Relaxed structures: Zn3Ga5

In Zn3Ga5, a fraction x of the Ga atoms was replaced by Al. Every composition used one cell of 8 atoms with 5 of these sites, and the atoms and the lattice relaxed.

Zn3Ga5 (R-3m), relaxed in PBEsol (our DFT code):
{"group": "R-3m", "cell": {"a": 6.192, "c": 11.919}, "sites": [["Ga", "3a", 0, 0, 0], ["Ga", "3b", 0, 0, 0.5], ["Ga", "9e", 0, 0.5, 0], ["Zn", "9d", 0, 0.5, 0.5]]}

Zn3Ga5 (R-3m), relaxed in WC (GPAW):
{"group": "R-3m", "cell": {"a": 6.224, "c": 11.965}, "sites": [["Ga", "3a", 0, 0, 0], ["Ga", "3b", 0, 0, 0.5], ["Ga", "9e", 0, 0.5, 0], ["Zn", "9d", 0, 0.5, 0.5]]}

Zn3Ga5 (R-3m), relaxed in BEEF-vdW (VASP):
{"group": "R-3m", "cell": {"a": 6.413, "c": 12.299}, "sites": [["Ga", "3a", 0, 0, 0], ["Ga", "3b", 0, 0, 0.5], ["Ga", "9e", 0, 0.5, 0], ["Zn", "9d", 0, 0.5, 0.5]]}

Zn3Ga5 (R-3m), relaxed in HISS (our DFT code):
{"group": "R-3m", "cell": {"a": 6.282, "c": 11.94}, "sites": [["Ga", "3a", 0, 0, 0], ["Ga", "3b", 0, 0, 0.5], ["Ga", "9e", 0, 0.5, 0], ["Zn", "9d", 0, 0.5, 0.5]]}

Zn3Ga5 (R-3m), relaxed in HSE06 (our DFT code):
{"group": "R-3m", "cell": {"a": 6.326, "c": 12.017}, "sites": [["Ga", "3a", 0, 0, 0], ["Ga", "3b", 0, 0, 0.5], ["Ga", "9e", 0, 0.5, 0], ["Zn", "9d", 0, 0.5, 0.5]]}

Zn3Ga5 (R-3m), relaxed in LDA (CP2K):
{"group": "R-3m", "cell": {"a": 6.175, "c": 11.683}, "sites": [["Ga", "3a", 0, 0, 0], ["Ga", "3b", 0, 0, 0.5], ["Ga", "9e", 0, 0.5, 0], ["Zn", "9d", 0, 0.5, 0.5]]}

Zn3AlGa4 (R-3m), relaxed in PBEsol (our DFT code):
{"group": "R-3m", "cell": {"a": 5.962, "c": 12.568}, "sites": [["Al", "3a", 0, 0, 0], ["Ga", "3b", 0, 0, 0.5], ["Ga", "9e", 0, 0.5, 0], ["Zn", "9d", 0, 0.5, 0.5]]}

Zn3AlGa4 (R-3m), relaxed in HISS (our DFT code):
{"group": "R-3m", "cell": {"a": 6.23, "c": 12.02}, "sites": [["Al", "3a", 0, 0, 0], ["Ga", "3b", 0, 0, 0.5], ["Ga", "9e", 0, 0.5, 0], ["Zn", "9d", 0, 0.5, 0.5]]}

Zn3AlGa4 (R-3m), relaxed in HSE06 (our DFT code):
{"group": "R-3m", "cell": {"a": 6.28, "c": 12.084}, "sites": [["Al", "3a", 0, 0, 0], ["Ga", "3b", 0, 0, 0.5], ["Ga", "9e", 0, 0.5, 0], ["Zn", "9d", 0, 0.5, 0.5]]}

Zn3Al3Ga2 (R-3m), relaxed in PBEsol (our DFT code):
{"group": "R-3m", "cell": {"a": 5.814, "c": 12.926}, "sites": [["Al", "9e", 0, 0.5, 0], ["Ga", "3a", 0, 0, 0], ["Ga", "3b", 0, 0, 0.5], ["Zn", "9d", 0, 0.5, 0.5]]}

Zn3Al3Ga2 (R-3m), relaxed in WC (GPAW):
{"group": "R-3m", "cell": {"a": 5.839, "c": 12.971}, "sites": [["Al", "9e", 0, 0.5, 0], ["Ga", "3a", 0, 0, 0], ["Ga", "3b", 0, 0, 0.5], ["Zn", "9d", 0, 0.5, 0.5]]}

Zn3Al3Ga2 (R-3m), relaxed in BEEF-vdW (VASP):
{"group": "R-3m", "cell": {"a": 5.92, "c": 13.218}, "sites": [["Al", "9e", 0, 0.5, 0], ["Ga", "3a", 0, 0, 0], ["Ga", "3b", 0, 0, 0.5], ["Zn", "9d", 0, 0.5, 0.5]]}

Zn3Al3Ga2 (R-3m), relaxed in HISS (our DFT code) (doubtful: it relaxed to a cell whose proportions differ from the given one's by over 8%):
{"group": "R-3m", "cell": {"a": 5.635, "c": 13.915}, "sites": [["Al", "9e", 0, 0.5, 0], ["Ga", "3a", 0, 0, 0], ["Ga", "3b", 0, 0, 0.5], ["Zn", "9d", 0, 0.5, 0.5]]}

Zn3Al3Ga2 (R-3m), relaxed in HSE06 (our DFT code) (doubtful: it relaxed to a cell whose proportions differ from the given one's by over 8%):
{"group": "R-3m", "cell": {"a": 5.667, "c": 13.99}, "sites": [["Al", "9e", 0, 0.5, 0], ["Ga", "3a", 0, 0, 0], ["Ga", "3b", 0, 0, 0.5], ["Zn", "9d", 0, 0.5, 0.5]]}

Zn3Al3Ga2 (R-3m), relaxed in LDA (CP2K):
{"group": "R-3m", "cell": {"a": 5.77, "c": 12.703}, "sites": [["Al", "9e", 0, 0.5, 0], ["Ga", "3a", 0, 0, 0], ["Ga", "3b", 0, 0, 0.5], ["Zn", "9d", 0, 0.5, 0.5]]}

Zn3Al4Ga (R-3m), relaxed in PBEsol (our DFT code):
{"group": "R-3m", "cell": {"a": 5.753, "c": 13.064}, "sites": [["Al", "3a", 0, 0, 0], ["Al", "9e", 0, 0.5, 0], ["Ga", "3b", 0, 0, 0.5], ["Zn", "9d", 0, 0.5, 0.5]]}

Zn3Al4Ga (R-3m), relaxed in HISS (our DFT code):
{"group": "R-3m", "cell": {"a": 5.676, "c": 13.623}, "sites": [["Al", "3a", 0, 0, 0], ["Al", "9e", 0, 0.5, 0], ["Ga", "3b", 0, 0, 0.5], ["Zn", "9d", 0, 0.5, 0.5]]}

Zn3Al4Ga (R-3m), relaxed in HSE06 (our DFT code):
{"group": "R-3m", "cell": {"a": 5.707, "c": 13.684}, "sites": [["Al", "3a", 0, 0, 0], ["Al", "9e", 0, 0.5, 0], ["Ga", "3b", 0, 0, 0.5], ["Zn", "9d", 0, 0.5, 0.5]]}

Zn3Al5 (R-3m), relaxed in PBEsol (our DFT code):
{"group": "R-3m", "cell": {"a": 5.674, "c": 13.363}, "sites": [["Al", "3a", 0, 0, 0], ["Al", "3b", 0, 0, 0.5], ["Al", "9e", 0, 0.5, 0], ["Zn", "9d", 0, 0.5, 0.5]]}

Zn3Al5 (R-3m), relaxed in WC (GPAW):
{"group": "R-3m", "cell": {"a": 5.689, "c": 13.37}, "sites": [["Al", "3a", 0, 0, 0], ["Al", "3b", 0, 0, 0.5], ["Al", "9e", 0, 0.5, 0], ["Zn", "9d", 0, 0.5, 0.5]]}

Zn3Al5 (R-3m), relaxed in BEEF-vdW (VASP):
{"group": "R-3m", "cell": {"a": 5.737, "c": 13.582}, "sites": [["Al", "3a", 0, 0, 0], ["Al", "3b", 0, 0, 0.5], ["Al", "9e", 0, 0.5, 0], ["Zn", "9d", 0, 0.5, 0.5]]}

Zn3Al5 (R-3m), relaxed in HISS (our DFT code):
{"group": "R-3m", "cell": {"a": 5.658, "c": 13.685}, "sites": [["Al", "3a", 0, 0, 0], ["Al", "3b", 0, 0, 0.5], ["Al", "9e", 0, 0.5, 0], ["Zn", "9d", 0, 0.5, 0.5]]}

Zn3Al5 (R-3m), relaxed in HSE06 (our DFT code):
{"group": "R-3m", "cell": {"a": 5.686, "c": 13.728}, "sites": [["Al", "3a", 0, 0, 0], ["Al", "3b", 0, 0, 0.5], ["Al", "9e", 0, 0.5, 0], ["Zn", "9d", 0, 0.5, 0.5]]}

Zn3Al5 (R-3m), relaxed in LDA (CP2K):
{"group": "R-3m", "cell": {"a": 5.611, "c": 13.177}, "sites": [["Al", "3a", 0, 0, 0], ["Al", "3b", 0, 0, 0.5], ["Al", "9e", 0, 0.5, 0], ["Zn", "9d", 0, 0.5, 0.5]]}
